Crystal record: Bi2SbAsSeTe5 (Pm)

This crystal was built from Bi2Sb2SeTe5 (P2/m; itself made from Sb2Te3 by substitution) by replacing 50% of the Sb by As in an ordered pattern.

We optimised the atoms and lattice with plane-wave PBE+D3(BJ) in VASP, keeping the symmetry. We then ran the hybrid HSE06 (VASP) on the result. For comparison we relaxed it with the machine-learned potential PET-OMAD-S+D3(BJ).

Computing times, on virtual CPUs of a shared server
Method | k-points | One run
PBE+D3(BJ) (VASP) | 3×6×2 | 3.1 min on 1 CPU
mBJ (VASP) | 3×6×2 | 18 min on 2 CPUs
HSE06 (VASP) | 2×3×1 | 4.7 min on 1 CPU
PET-OMAD-S+D3(BJ) | n/a | under 1 s on 1 CPU
One run is the wall time to compute the 10-atom cell from scratch, at fixed geometry with those k-points, plus any analysis of its bands, orbitals and charges, which differs between methods.

Spin-orbit coupling is left out of the properties listed below, though the crystal holds Bi and Te. A review of the runs doubts the band gap from HSE06 (VASP), as the step to a band edge, which was taken from another method's bands, may not hold here.

The crystal is monoclinic (Pm). Its primitive cell in extended XYZ format, in Å:
10
Lattice="7.3198 0 0.0256 0 4.2233 0 -2.4062 0 9.9524" pbc="T T T"
Se 1.314 2.112 9.869
As 2.406 0 8.079
Sb 2.498 0 1.709
Te 4.718 0 3.816
Te 0.263 0 6.285
Te 4.831 0 9.96
Te 1.325 2.112 3.475
Te 3.534 2.112 6.58
Bi -1.073 2.112 8.046
Bi 6.007 2.112 2.036

Bi has 1 Se at 3.00 to 3.12 and 5 Te at 3.02 to 3.18 Å; Sb has 2 Se at 3.03 and 4 Te at 2.99 to 3.10 Å.

Property | PBE+D3(BJ) | HSE06 | PET-OMAD-S+D3(BJ)
Band gap (eV) | 0.09 | 0.32 | n/a
Formation energy (eV/atom) | −0.152 | n/a | −0.158
Volume per atom (Å³) | 30.79 | n/a | 28.64
Bulk modulus (GPa) | n/a | n/a | 47

The PBE+D3(BJ) gap is so narrow that the bands may be crossed or inverted.

At 0 K, PET-OMAD-S+D3(BJ) finds no imaginary vibration in a supercell of 80 atoms.